Relaxed structures: V3Cu2

In V3Cu2, every V atom was replaced by Zr, Nb, Mo or Ta. Each began in the structure of V3Cu2, and the atoms and the lattice relaxed within its symmetry.

V3Cu2 (I4/mmm), relaxed in mBEEF (VASP):
{"group": "I4/mmm", "cell": {"a": 3.013, "c": 13.769}, "sites": [["Cu", "4e", 0, 0, 0.2043], ["V", "2a", 0, 0, 0], ["V", "4e", 0, 0, 0.3991]]}

V3Cu2 (I4/mmm), relaxed in HSE12s (our DFT code):
{"group": "I4/mmm", "cell": {"a": 3.011, "c": 13.825}, "sites": [["Cu", "4e", 0, 0, 0.2035], ["V", "2a", 0, 0, 0], ["V", "4e", 0, 0, 0.4035]]}

Zr3Cu2 (I4/mmm), relaxed in PBEsol (our DFT code):
{"group": "I4/mmm", "cell": {"a": 3.225, "c": 17.163}, "sites": [["Cu", "4e", 0, 0, 0.2152], ["Zr", "2a", 0, 0, 0], ["Zr", "4e", 0, 0, 0.3768]]}

Zr3Cu2 (I4/mmm), relaxed in r2SCAN+SOC (our DFT code):
{"group": "I4/mmm", "cell": {"a": 3.27, "c": 17.256}, "sites": [["Cu", "4e", 0, 0, 0.2152], ["Zr", "2a", 0, 0, 0], ["Zr", "4e", 0, 0, 0.3759]]}

Zr3Cu2 (I4/mmm), relaxed in mBEEF (VASP):
{"group": "I4/mmm", "cell": {"a": 3.266, "c": 17.13}, "sites": [["Cu", "4e", 0, 0, 0.2145], ["Zr", "2a", 0, 0, 0], ["Zr", "4e", 0, 0, 0.3762]]}

Zr3Cu2 (I4/mmm), relaxed in HSE06 (our DFT code):
{"group": "I4/mmm", "cell": {"a": 3.29, "c": 17.231}, "sites": [["Cu", "4e", 0, 0, 0.2143], ["Zr", "2a", 0, 0, 0], ["Zr", "4e", 0, 0, 0.3766]]}

Zr3Cu2 (I4/mmm), relaxed in HSE12s (our DFT code):
{"group": "I4/mmm", "cell": {"a": 3.295, "c": 17.297}, "sites": [["Cu", "4e", 0, 0, 0.2146], ["Zr", "2a", 0, 0, 0], ["Zr", "4e", 0, 0, 0.377]]}

Nb3Cu2 (I4/mmm), relaxed in r2SCAN+SOC (our DFT code):
{"group": "I4/mmm", "cell": {"a": 3.285, "c": 14.506}, "sites": [["Cu", "4e", 0, 0, 0.2079], ["Nb", "2a", 0, 0, 0], ["Nb", "4e", 0, 0, 0.3923]]}

Nb3Cu2 (I4/mmm), relaxed in mBEEF (VASP):
{"group": "I4/mmm", "cell": {"a": 3.265, "c": 14.392}, "sites": [["Cu", "4e", 0, 0, 0.2083], ["Nb", "2a", 0, 0, 0], ["Nb", "4e", 0, 0, 0.3934]]}

Nb3Cu2 (I4/mmm), relaxed in HSE12s (our DFT code):
{"group": "I4/mmm", "cell": {"a": 3.295, "c": 14.478}, "sites": [["Cu", "4e", 0, 0, 0.2078], ["Nb", "2a", 0, 0, 0], ["Nb", "4e", 0, 0, 0.3951]]}

Mo3Cu2 (I4/mmm), relaxed in PBEsol (our DFT code):
{"group": "I4/mmm", "cell": {"a": 3.136, "c": 14.137}, "sites": [["Cu", "4e", 0, 0, 0.2068], ["Mo", "2a", 0, 0, 0], ["Mo", "4e", 0, 0, 0.3963]]}

Mo3Cu2 (I4/mmm), relaxed in r2SCAN+SOC (our DFT code):
{"group": "I4/mmm", "cell": {"a": 3.151, "c": 14.245}, "sites": [["Cu", "4e", 0, 0, 0.2069], ["Mo", "2a", 0, 0, 0], ["Mo", "4e", 0, 0, 0.3962]]}

Mo3Cu2 (I4/mmm), relaxed in mBEEF (VASP):
{"group": "I4/mmm", "cell": {"a": 3.141, "c": 14.16}, "sites": [["Cu", "4e", 0, 0, 0.207], ["Mo", "2a", 0, 0, 0], ["Mo", "4e", 0, 0, 0.3969]]}

Mo3Cu2 (I4/mmm), relaxed in HSE06 (our DFT code):
{"group": "I4/mmm", "cell": {"a": 3.148, "c": 14.242}, "sites": [["Cu", "4e", 0, 0, 0.2063], ["Mo", "2a", 0, 0, 0], ["Mo", "4e", 0, 0, 0.3983]]}

Mo3Cu2 (I4/mmm), relaxed in HSE12s (our DFT code):
{"group": "I4/mmm", "cell": {"a": 3.146, "c": 14.25}, "sites": [["Cu", "4e", 0, 0, 0.2063], ["Mo", "2a", 0, 0, 0], ["Mo", "4e", 0, 0, 0.3991]]}

Ta3Cu2 (I4/mmm), relaxed in LDA (GPAW):
{"group": "I4/mmm", "cell": {"a": 3.222, "c": 14.351}, "sites": [["Cu", "4e", 0, 0, 0.208], ["Ta", "2a", 0, 0, 0], ["Ta", "4e", 0, 0, 0.391]]}

Ta3Cu2 (I4/mmm), relaxed in r2SCAN+SOC (our DFT code):
{"group": "I4/mmm", "cell": {"a": 3.258, "c": 14.648}, "sites": [["Cu", "4e", 0, 0, 0.2078], ["Ta", "2a", 0, 0, 0], ["Ta", "4e", 0, 0, 0.3902]]}

Ta3Cu2 (I4/mmm), relaxed in mBEEF (VASP):
{"group": "I4/mmm", "cell": {"a": 3.238, "c": 14.442}, "sites": [["Cu", "4e", 0, 0, 0.2085], ["Ta", "2a", 0, 0, 0], ["Ta", "4e", 0, 0, 0.3926]]}

Ta3Cu2 (I4/mmm), relaxed in HSE12s (our DFT code):
{"group": "I4/mmm", "cell": {"a": 3.274, "c": 14.704}, "sites": [["Cu", "4e", 0, 0, 0.2078], ["Ta", "2a", 0, 0, 0], ["Ta", "4e", 0, 0, 0.3919]]}

Ta3Cu2 (I4/mmm), held on the lattice of V3Cu2, relaxed in r2SCAN (our DFT code):
{"group": "I4/mmm", "cell": {"a": 3.011, "c": 13.837}, "sites": [["Cu", "4e", 0, 0, 0.2096], ["Ta", "2a", 0, 0, 0], ["Ta", "4e", 0, 0, 0.3892]]}

Ta3Cu2 (I4/mmm), held on the lattice of V3Cu2, relaxed in PBEsol (our DFT code):
{"group": "I4/mmm", "cell": {"a": 2.995, "c": 13.747}, "sites": [["Cu", "4e", 0, 0, 0.2096], ["Ta", "2a", 0, 0, 0], ["Ta", "4e", 0, 0, 0.3896]]}

Ta3Cu2 (I4/mmm), held on the lattice of V3Cu2, relaxed in r2SCAN+SOC (our DFT code):
{"group": "I4/mmm", "cell": {"a": 3.011, "c": 13.833}, "sites": [["Cu", "4e", 0, 0, 0.2096], ["Ta", "2a", 0, 0, 0], ["Ta", "4e", 0, 0, 0.3891]]}

Ta3Cu2 (I4/mmm), held on the lattice of V3Cu2, relaxed in mBEEF (VASP):
{"group": "I4/mmm", "cell": {"a": 3.013, "c": 13.766}, "sites": [["Cu", "4e", 0, 0, 0.2092], ["Ta", "2a", 0, 0, 0], ["Ta", "4e", 0, 0, 0.3907]]}

Ta3Cu2 (I4/mmm), held on the lattice of V3Cu2, relaxed in HSE06 (our DFT code):
{"group": "I4/mmm", "cell": {"a": 3.014, "c": 13.822}, "sites": [["Cu", "4e", 0, 0, 0.2098], ["Ta", "2a", 0, 0, 0], ["Ta", "4e", 0, 0, 0.3898]]}

Ta3Cu2 (I4/mmm), held on the lattice of V3Cu2, relaxed in HSE12s (our DFT code):
{"group": "I4/mmm", "cell": {"a": 3.011, "c": 13.825}, "sites": [["Cu", "4e", 0, 0, 0.21], ["Ta", "2a", 0, 0, 0], ["Ta", "4e", 0, 0, 0.3898]]}
